Relaxed structures from a DFT study of Al on Zn's site in ZnSe (F-43m)

They can include metastable forms and reference structures, such as a clean host or a free molecule. Learned potentials proposed many of the starting structures, and made any amorphous part.

A periodic cell (AlSe27Zn26, charge +1), relaxed in r2SCAN with forces of up to 0.14 eV/Å left:
54
Lattice="-8.4998 0 8.4998 0 8.4998 8.4998 -8.4998 8.4998 0" pbc="T T T"
Zn -2.857 2.86 0.034
Zn -5.65 5.654 0.035
Al -8.498 8.5 0
Zn -5.663 2.839 2.837
Zn -2.837 5.666 2.838
Zn -2.849 0.04 2.85
Zn -0.034 2.859 2.854
Zn -8.464 5.652 2.853
Zn -5.649 8.475 2.851
Se -4.249 4.244 4.252
Se -7.081 7.081 4.257
Se -9.91 9.91 4.259
Zn -5.647 0.041 5.647
Zn -8.468 2.857 5.647
Zn -0.036 5.655 5.649
Zn -2.853 8.475 5.648
Zn -2.835 2.84 5.664
Zn -11.329 5.679 5.668
Zn -5.662 5.667 5.663
Zn -8.498 8.501 5.679
Zn -5.674 11.335 5.672
Se -7.084 4.252 7.085
Se -9.917 7.079 7.084
Se -4.254 7.082 7.084
Se -12.741 9.911 7.088
Se -7.081 9.913 7.083
Se -9.913 12.739 7.088
Zn -5.646 2.859 8.464
Zn -8.499 5.684 8.499
Zn -2.85 5.656 8.466
Zn -11.321 8.503 8.501
Zn -5.679 8.503 8.498
Zn -8.499 11.325 8.5
Se -9.914 4.253 9.915
Se -12.743 7.082 9.918
Se -7.082 7.08 9.918
Se -15.608 9.886 9.891
Se -9.916 9.914 9.918
Se -4.256 9.91 9.915
Se -12.747 12.748 9.917
Se -7.084 12.739 9.916
Se -9.884 15.604 9.89
Zn -5.669 5.679 11.328
Zn -8.501 8.504 11.32
Zn -11.329 11.335 11.326
Se -9.916 7.083 12.745
Se -12.749 9.918 12.75
Se -7.086 9.911 12.744
Se -9.917 12.746 12.749
Se -15.58 12.75 12.752
Se -12.748 15.582 12.75
Se -9.889 9.886 15.612
Se -12.75 12.75 15.581
Se -15.609 15.605 15.612

A periodic cell (AlSe27Zn26, charge -1), relaxed in r2SCAN with forces of up to 0.13 eV/Å left:
54
Lattice="-8.4998 0 8.4998 0 8.4998 8.4998 -8.4998 8.4998 0" pbc="T T T"
Zn -5.677 5.659 0.027
Zn -2.896 2.846 0.055
Zn -2.856 5.693 2.847
Zn -0.062 2.852 2.887
Zn -5.688 8.492 2.858
Se -7.115 7.063 4.24
Se -4.258 4.256 4.253
Se -9.95 9.896 4.256
Zn -5.667 5.724 5.661
Zn -0.037 5.655 5.67
Zn -8.505 8.505 5.656
Zn -2.873 8.488 5.684
Zn -11.312 11.35 5.664
Zn -5.677 11.333 5.674
Zn -8.377 2.712 5.802
Se -12.697 9.905 7.05
Se -7.078 4.368 7.095
Se -9.931 7.077 7.076
Se -4.248 7.059 7.112
Se -7.093 9.905 7.093
Se -9.938 12.759 7.103
Al -7.657 0.869 7.649
Zn -5.764 2.765 8.419
Zn -8.516 5.711 8.513
Zn -11.323 8.519 8.487
Zn -5.661 8.503 8.503
Zn -8.503 11.354 8.499
Zn -11.318 14.196 8.611
Se -9.94 4.267 9.934
Se -12.76 7.101 9.913
Se -7.076 7.072 9.931
Se -9.922 9.922 9.92
Se -4.259 9.893 9.949
Se -12.789 12.683 9.885
Se -7.108 12.763 9.933
Se -9.857 15.614 9.866
Se -15.645 9.908 10.027
Zn -8.496 8.51 11.313
Zn -5.667 11.351 11.298
Zn -14.153 14.13 11.32
Zn -8.622 14.179 11.328
Zn -11.287 16.908 11.283
Zn -11.332 11.367 11.351
Se -7.042 9.893 12.671
Se -12.725 15.532 12.737
Se -9.922 7.098 12.757
Se -12.756 9.915 12.751
Se -15.601 12.745 12.762
Se -9.855 12.655 12.823
Zn -5.642 8.495 14.131
Zn -11.307 14.118 14.151
Se -12.763 12.746 15.597
Se -15.559 15.519 15.551
Se -10.049 9.876 15.667

A periodic cell (AlSe64Zn63, charge +1), relaxed in r2SCAN:
128
Lattice="-11.333 0 11.333 0 11.333 11.333 -11.333 11.333 0" pbc="T T T"
Al 0 0.001 0
Zn -2.86 2.861 0.037
Zn -5.668 5.669 0.006
Zn -8.478 8.48 0.037
Zn -5.676 2.843 2.842
Zn -8.491 5.659 2.842
Zn -2.842 5.678 2.842
Zn -5.658 8.493 2.842
Zn -2.857 0.039 2.857
Zn -0.037 2.861 2.859
Zn -11.296 8.478 2.857
Zn -8.478 11.301 2.856
Se -4.25 4.249 4.251
Se -7.082 7.081 4.252
Se -9.916 9.917 4.261
Se -12.747 12.747 4.262
Zn -5.666 0.007 5.667
Zn -8.492 2.843 5.658
Zn -2.841 2.843 5.676
Zn -11.327 5.668 5.666
Zn -5.666 5.667 5.667
Zn -0.006 5.669 5.668
Zn -14.164 8.505 5.672
Zn -8.491 8.493 5.676
Zn -2.842 8.493 5.658
Zn -11.332 11.334 5.689
Zn -5.667 11.329 5.667
Zn -8.502 14.166 5.673
Se -7.082 4.249 7.084
Se -9.917 7.084 7.085
Se -4.25 7.081 7.083
Se -12.75 9.914 7.088
Se -7.084 9.916 7.086
Se -15.581 12.747 7.085
Se -9.914 12.75 7.088
Se -12.748 15.58 7.086
Zn -8.475 0.04 8.475
Zn -5.657 2.843 8.492
Zn -11.297 2.86 8.475
Zn -14.165 5.676 8.502
Zn -8.491 5.677 8.492
Zn -2.841 5.659 8.492
Zn -16.994 8.504 8.502
Zn -11.33 8.504 8.503
Zn -5.675 8.493 8.492
Zn -0.037 8.479 8.477
Zn -14.163 11.337 8.503
Zn -8.503 11.332 8.503
Zn -2.857 11.301 8.477
Zn -11.336 14.165 8.503
Zn -5.674 14.167 8.502
Zn -8.503 16.997 8.503
Se -9.918 4.26 9.918
Se -12.751 7.086 9.915
Se -7.084 7.084 9.918
Se -15.579 9.914 9.916
Se -9.917 9.916 9.917
Se -4.26 9.917 9.917
Se -18.405 12.748 9.919
Se -12.749 12.748 9.917
Se -7.087 12.75 9.915
Se -15.581 15.58 9.918
Se -9.915 15.578 9.916
Se -12.748 18.404 9.918
Zn -8.475 2.861 11.296
Zn -11.333 5.691 11.333
Zn -5.666 5.669 11.328
Zn -14.164 8.505 11.336
Zn -8.503 8.505 11.33
Zn -2.856 8.479 11.296
Zn -16.978 11.334 11.334
Zn -11.333 11.335 11.333
Zn -5.689 11.334 11.332
Zn -14.163 14.165 11.331
Zn -8.503 14.165 11.336
Zn -11.333 16.979 11.334
Se -12.748 4.26 12.749
Se -15.582 7.084 12.749
Se -12.749 9.916 12.75
Se -21.272 12.727 12.728
Se -9.917 12.748 12.75
Se -4.261 12.748 12.748
Se -7.085 15.58 12.749
Se -9.917 18.404 12.75
Se -12.726 21.271 12.728
Se -9.915 7.086 12.751
Se -18.406 9.917 12.751
Se -7.087 9.914 12.751
Se -15.579 12.75 12.752
Se -18.42 15.578 12.752
Se -12.751 15.578 12.752
Se -15.577 18.421 12.751
Zn -8.502 5.675 14.164
Zn -11.336 8.505 14.164
Zn -5.672 8.504 14.164
Zn -14.163 11.332 14.163
Zn -8.503 11.337 14.163
Zn -16.993 14.166 14.164
Zn -11.331 14.165 14.163
Zn -14.164 16.996 14.164
Se -12.748 7.084 15.582
Se -15.581 9.917 15.582
Se -9.915 9.914 15.58
Se -7.084 12.747 15.582
Se -18.421 12.751 15.579
Se -12.752 12.75 15.579
Se -21.247 15.578 15.579
Se -15.583 15.583 15.583
Se -9.917 15.58 15.582
Se -18.416 18.417 15.583
Se -12.75 18.42 15.579
Se -15.577 21.248 15.578
Zn -8.502 8.504 16.994
Zn -11.334 11.334 16.977
Zn -14.165 14.166 16.993
Zn -17 17.003 16.999
Se -12.75 9.917 18.406
Se -9.919 12.748 18.406
Se -15.579 12.751 18.421
Se -18.417 15.583 18.417
Se -12.752 15.578 18.421
Se -21.249 18.421 18.422
Se -15.583 18.416 18.416
Se -18.421 21.248 18.422
Se -15.579 15.579 21.248
Se -18.422 18.421 21.249
Se -12.728 12.727 21.272
Se -21.272 21.271 21.273

A periodic cell (AlSe27Zn26, charge +1), relaxed in HSE06:
54
Lattice="-8.4998 0 8.4998 0 8.4998 8.4998 -8.4998 8.4998 0" pbc="T T T"
Zn -2.857 2.86 0.034
Zn -5.65 5.654 0.035
Al -8.498 8.5 0
Zn -5.663 2.839 2.837
Zn -2.837 5.666 2.838
Zn -2.849 0.04 2.85
Zn -0.034 2.859 2.854
Zn -8.464 5.652 2.853
Zn -5.649 8.475 2.851
Se -4.249 4.244 4.252
Se -7.081 7.081 4.257
Se -9.91 9.91 4.259
Zn -5.647 0.041 5.647
Zn -8.468 2.857 5.647
Zn -0.036 5.655 5.649
Zn -2.853 8.475 5.648
Zn -2.835 2.84 5.664
Zn -11.329 5.679 5.668
Zn -5.662 5.667 5.663
Zn -8.498 8.501 5.679
Zn -5.674 11.335 5.672
Se -7.084 4.252 7.085
Se -9.917 7.079 7.084
Se -4.254 7.082 7.084
Se -12.741 9.911 7.088
Se -7.081 9.913 7.083
Se -9.913 12.739 7.088
Zn -5.646 2.859 8.464
Zn -8.499 5.684 8.499
Zn -2.85 5.656 8.466
Zn -11.321 8.503 8.501
Zn -5.679 8.503 8.498
Zn -8.499 11.325 8.5
Se -9.914 4.253 9.915
Se -12.743 7.082 9.918
Se -7.082 7.08 9.918
Se -15.608 9.886 9.891
Se -9.916 9.914 9.918
Se -4.256 9.91 9.915
Se -12.747 12.748 9.917
Se -7.084 12.739 9.916
Se -9.884 15.604 9.89
Zn -5.669 5.679 11.328
Zn -8.501 8.504 11.32
Zn -11.329 11.335 11.326
Se -9.916 7.083 12.745
Se -12.749 9.918 12.75
Se -7.086 9.911 12.744
Se -9.917 12.746 12.749
Se -15.58 12.75 12.752
Se -12.748 15.582 12.75
Se -9.889 9.886 15.612
Se -12.75 12.75 15.581
Se -15.609 15.605 15.612

A periodic cell (AlSe27Zn26, net moment 1 μB), relaxed in HSE06:
54
Lattice="-8.4998 0 8.4998 0 8.4998 8.4998 -8.4998 8.4998 0" pbc="T T T"
Zn -2.852 2.859 0.024
Zn -5.658 5.664 0.013
Zn -5.67 2.847 2.832
Zn -0.028 2.859 2.847
Zn -8.485 5.663 2.842
Zn -5.664 8.49 2.835
Zn -2.856 0.027 2.853
Se -4.251 4.254 4.248
Se -7.087 7.089 4.25
Se -9.919 9.92 4.252
Zn -5.646 0.027 5.641
Zn -8.479 2.857 5.649
Zn -2.834 2.846 5.665
Zn -11.336 5.68 5.662
Zn -5.666 5.677 5.66
Zn -0.021 5.662 5.65
Zn -8.506 8.511 5.67
Zn -2.844 8.49 5.656
Zn -5.675 11.34 5.666
Se -7.087 4.26 7.081
Se -9.92 7.085 7.08
Se -4.255 7.09 7.082
Se -12.748 9.92 7.079
Se -7.085 9.917 7.081
Se -9.915 12.751 7.084
Zn -5.652 2.859 8.47
Zn -8.502 5.686 8.496
Zn -2.85 5.662 8.478
Zn -11.33 8.511 8.493
Zn -5.675 8.511 8.5
Zn -8.503 11.335 8.496
Al -8.496 16.97 8.504
Se -9.918 4.261 9.913
Se -12.749 7.089 9.911
Se -7.085 7.086 9.915
Se -15.621 9.899 9.876
Se -9.918 9.917 9.914
Se -4.255 9.921 9.916
Se -12.754 12.751 9.916
Se -7.087 12.75 9.912
Se -9.912 15.607 9.904
Zn -11.34 5.679 11.334
Zn -5.67 5.679 11.328
Zn -8.499 8.511 11.323
Zn -11.334 11.339 11.323
Se -9.917 7.091 12.745
Se -12.753 9.915 12.747
Se -7.086 9.92 12.745
Se -9.921 12.749 12.747
Se -15.583 12.751 12.746
Se -12.752 15.577 12.746
Se -9.878 9.89 15.622
Se -12.751 12.749 15.579
Se -15.595 15.609 15.587

A periodic cell (AlSe27Zn26, charge -1), relaxed in HSE06:
54
Lattice="-8.4998 0 8.4998 0 8.4998 8.4998 -8.4998 8.4998 0" pbc="T T T"
Zn -5.675 5.661 0.031
Zn -2.9 2.849 0.059
Zn -2.852 5.686 2.845
Zn -0.065 2.856 2.888
Zn -5.69 8.491 2.853
Se -7.116 7.063 4.232
Se -4.264 4.26 4.257
Se -9.951 9.889 4.254
Zn -2.812 2.852 5.662
Zn -5.67 5.727 5.664
Zn -0.042 5.655 5.665
Zn -8.504 8.5 5.657
Zn -2.87 8.487 5.685
Zn -5.675 11.332 5.673
Zn -8.37 2.705 5.808
Se -12.708 9.91 7.043
Se -7.079 4.361 7.097
Se -9.937 7.079 7.077
Se -4.241 7.059 7.114
Se -7.092 9.906 7.091
Se -9.939 12.763 7.108
Al -7.669 0.856 7.656
Zn -5.764 2.764 8.418
Zn -8.513 5.715 8.51
Zn -11.329 8.523 8.484
Zn -5.662 8.498 8.502
Zn -8.504 11.352 8.501
Zn -11.314 14.199 8.62
Se -9.833 15.637 9.842
Se -9.932 4.269 9.924
Se -12.753 7.1 9.917
Se -7.077 7.074 9.936
Se -9.927 9.922 9.921
Se -12.786 12.681 9.889
Se -7.111 12.769 9.935
Se -15.656 9.909 10.025
Se -4.257 9.884 9.95
Zn -8.493 8.516 11.316
Zn -5.666 11.352 11.297
Zn -14.147 14.13 11.319
Zn -8.632 14.182 11.325
Zn -11.282 16.896 11.278
Zn -11.331 11.367 11.356
Se -9.924 7.101 12.749
Se -7.035 9.894 12.68
Se -12.726 15.531 12.738
Se -12.757 9.909 12.751
Se -15.597 12.749 12.761
Se -9.853 12.654 12.825
Zn -5.643 8.491 14.133
Zn -11.306 14.117 14.146
Se -12.764 12.751 15.595
Se -15.564 15.515 15.552
Se -10.052 9.874 15.68

A periodic cell (AlSe27Zn26, charge +1), relaxed in DD-RSH-CAM:
54
Lattice="-8.4998 0 8.4998 0 8.4998 8.4998 -8.4998 8.4998 0" pbc="T T T"
Zn -2.851 2.855 0.031
Zn -5.653 5.657 0.032
Al -8.498 8.494 0.002
Zn -2.849 0.039 2.85
Zn -5.663 2.836 2.837
Zn -8.466 5.655 2.847
Zn -2.836 5.667 2.837
Zn -5.653 8.476 2.848
Zn -0.03 2.854 2.85
Se -4.247 4.245 4.251
Se -7.083 7.084 4.259
Se -9.908 9.911 4.259
Zn -5.648 0.038 5.648
Zn -2.835 2.837 5.665
Zn -8.471 2.853 5.65
Zn -11.328 5.679 5.673
Zn -5.662 5.665 5.664
Zn -0.032 5.657 5.652
Zn -8.498 8.502 5.681
Zn -2.848 8.476 5.651
Zn -5.676 11.332 5.674
Se -7.088 4.255 7.088
Se -9.914 7.082 7.085
Se -4.255 7.086 7.086
Se -12.741 9.91 7.091
Se -7.083 9.914 7.085
Se -9.911 12.738 7.087
Zn -5.649 2.855 8.468
Zn -8.5 5.684 8.5
Zn -2.846 5.655 8.467
Zn -11.319 8.501 8.501
Zn -5.68 8.503 8.499
Zn -8.499 11.322 8.5
Se -9.912 4.254 9.914
Se -12.742 7.085 9.916
Se -7.084 7.082 9.915
Se -15.619 9.878 9.879
Se -9.915 9.913 9.916
Se -4.256 9.911 9.91
Se -7.083 12.737 9.914
Se -12.748 12.751 9.922
Se -9.882 15.616 9.884
Zn -5.673 5.679 11.327
Zn -8.501 8.502 11.319
Zn -11.325 11.332 11.324
Se -9.914 7.086 12.744
Se -12.75 9.922 12.75
Se -7.09 9.91 12.743
Se -9.921 12.751 12.749
Se -12.748 15.578 12.749
Se -15.579 12.75 12.751
Se -9.877 9.876 15.624
Se -12.751 12.749 15.58
Se -15.616 15.618 15.618

A periodic cell (AlSe27Zn26, charge -1), relaxed in DD-RSH-CAM:
54
Lattice="-8.4998 0 8.4998 0 8.4998 8.4998 -8.4998 8.4998 0" pbc="T T T"
Zn -5.678 5.658 0.033
Zn -2.896 2.846 0.06
Zn -2.852 5.692 2.845
Zn -0.066 2.852 2.885
Zn -5.691 8.488 2.854
Se -7.117 7.061 4.236
Se -4.258 4.261 4.253
Se -9.954 9.894 4.258
Zn -2.82 2.85 5.664
Zn -5.667 5.721 5.66
Zn -0.044 5.654 5.668
Zn -8.505 8.502 5.656
Zn -2.87 8.484 5.686
Zn -5.678 11.33 5.675
Zn -8.363 2.705 5.811
Se -12.711 9.907 7.048
Se -7.081 4.37 7.099
Se -9.936 7.081 7.074
Se -4.245 7.057 7.114
Se -7.093 9.905 7.092
Se -9.942 12.758 7.105
Al -7.68 0.838 7.668
Zn -5.767 2.766 8.414
Zn -8.518 5.716 8.514
Zn -11.326 8.523 8.485
Zn -5.661 8.499 8.503
Zn -8.502 11.351 8.499
Zn -11.306 14.202 8.616
Se -9.821 15.649 9.831
Se -9.936 4.272 9.928
Se -12.756 7.104 9.912
Se -7.074 7.075 9.934
Se -9.926 9.926 9.92
Se -12.782 12.686 9.885
Se -7.111 12.764 9.937
Se -15.659 9.9 10.016
Se -4.261 9.89 9.954
Zn -8.495 8.515 11.312
Zn -5.667 11.353 11.305
Zn -14.147 14.128 11.319
Zn -8.628 14.184 11.319
Zn -11.275 16.903 11.272
Zn -11.33 11.368 11.357
Se -7.041 9.893 12.679
Se -12.718 15.532 12.731
Se -9.921 7.104 12.751
Se -12.758 9.911 12.752
Se -15.599 12.748 12.761
Se -9.848 12.655 12.824
Zn -5.646 8.492 14.134
Zn -11.305 14.114 14.146
Se -12.765 12.75 15.596
Se -15.572 15.52 15.56
Se -10.043 9.865 15.684

A periodic cell (AlSe27Zn26, net moment 1 μB), relaxed in DD-RSH-CAM:
54
Lattice="-8.4998 0 8.4998 0 8.4998 8.4998 -8.4998 8.4998 0" pbc="T T T"
Zn -2.848 2.855 0.016
Zn -5.672 2.845 2.83
Zn -0.02 2.856 2.843
Zn -8.494 5.67 2.836
Zn -5.673 8.499 2.826
Zn -2.859 0.018 2.854
Se -4.251 4.254 4.248
Se -7.087 7.09 4.246
Se -9.919 9.921 4.247
Zn -5.645 0.018 5.639
Zn -2.832 2.845 5.667
Zn -8.487 2.853 5.653
Zn -11.337 5.679 5.661
Zn -5.667 5.678 5.66
Zn -8.507 8.51 5.667
Zn -2.836 8.499 5.665
Zn -5.674 11.34 5.665
Se -7.087 4.258 7.08
Se -9.92 7.085 7.08
Se -4.251 7.091 7.081
Se -12.753 9.921 7.079
Se -7.085 9.917 7.081
Se -9.915 12.757 7.084
Zn -5.655 2.857 8.478
Zn -14.164 5.671 8.504
Zn -8.502 5.683 8.496
Zn -2.846 5.667 8.488
Zn -11.333 8.511 8.492
Zn -5.672 8.511 8.501
Zn -8.502 11.337 8.496
Al -8.493 16.949 8.508
Se -9.918 4.259 9.913
Se -12.753 7.09 9.912
Se -7.085 7.087 9.914
Se -15.636 9.895 9.861
Se -9.918 9.917 9.914
Se -4.252 9.922 9.916
Se -12.754 12.752 9.917
Se -7.087 12.756 9.911
Se -9.917 15.618 9.906
Zn -11.339 5.679 11.333
Zn -5.67 5.678 11.329
Zn -8.498 8.511 11.326
Zn -11.335 11.339 11.324
Se -9.917 7.092 12.749
Se -12.753 9.912 12.747
Se -7.086 9.921 12.749
Se -9.921 12.749 12.747
Se -15.582 12.752 12.746
Se -12.752 15.573 12.745
Zn -8.511 5.668 14.154
Se -9.86 9.88 15.641
Se -12.751 12.75 15.579
Se -15.593 15.62 15.583
